Relaxed structures: Mg3ZnO4

In Mg3ZnO4 at 6 GPa, every O atom was replaced by S or Se. Each began in the structure of Mg3ZnO4, and the atoms and the lattice relaxed at 6 GPa within its symmetry.

Mg3ZnS4 (R-3m), at 6 GPa, relaxed in PBEsol (VASP):
{"group": "R-3m", "cell": {"a": 3.561, "c": 34.836}, "sites": [["Mg", "3b", 0, 0, 0.5], ["Mg", "6c", 0, 0, 0.2509], ["S", "6c", 0, 0, 0.1245], ["S", "6c", 0, 0, 0.3732], ["Zn", "3a", 0, 0, 0]]}

Mg3ZnSe4 (R-3m), at 6 GPa, relaxed in PBEsol (VASP):
{"group": "R-3m", "cell": {"a": 3.731, "c": 36.543}, "sites": [["Mg", "3b", 0, 0, 0.5], ["Mg", "6c", 0, 0, 0.2508], ["Se", "6c", 0, 0, 0.1245], ["Se", "6c", 0, 0, 0.373], ["Zn", "3a", 0, 0, 0]]}
